Relaxed structures: Pb5Se4Te

Films of Pb5Se4Te with (100) faces were cut to different thicknesses. Each has the bulk's composition, and bare surfaces. Indices refer to the conventional cell of the ordered crystal (C2/m). On the cubic axes of the simpler crystal in which Se and Te aren't told apart, (100) is of the type {211}. The in-plane lattice was held at the bulk's, and all atoms relaxed.

The (100) surface of Pb5Se4Te (C2/m), 6.3 Å film, relaxed in PBEsol (GPAW):
10
Lattice="10.6703 0 0 0 4.3564 0 0 0 18.1275" pbc="T T F"
Se 5.07 2.178 6.585
Pb 0.176 2.178 6.953
Pb 6.682 0 7.369
Se 1.644 0 8.048
Pb 3.552 2.178 9.064
Te 8.888 2.178 9.064
Se 5.461 0 10.08
Pb 0.423 0 10.758
Pb 6.929 2.178 11.175
Se 2.035 2.178 11.543

The (100) surface of Pb5Se4Te (C2/m), 18.9 Å film, relaxed in PBEsol (GPAW):
30
Lattice="10.6703 0 0 0 4.3564 0 0 0 30.7187" pbc="T T F"
Se 5.01 2.178 6.626
Pb 0.303 2.178 6.851
Pb 6.599 0 7.533
Se 1.773 0 7.902
Te 8.882 2.178 8.966
Pb 3.68 2.178 9.084
Se 5.412 0 10.221
Pb 0.018 0 10.372
Se 1.784 2.178 11.693
Pb 7.09 2.178 11.673
Pb 3.561 0 12.768
Se 8.799 0 12.817
Pb 10.576 2.178 14.008
Se 5.33 2.178 14.093
Te 1.77 0 15.359
Pb 7.105 0 15.359
Se 8.88 2.178 16.625
Pb 3.634 2.178 16.711
Se 5.41 0 17.902
Pb 10.649 0 17.951
Se 1.756 2.178 19.026
Pb 7.12 2.178 19.046
Pb 3.522 0 20.346
Se 8.798 0 20.498
Pb 10.53 2.178 21.634
Te 5.328 2.178 21.753
Se 1.767 0 22.816
Pb 7.611 0 23.186
Pb 3.237 2.178 23.868
Se 9.2 2.178 24.092
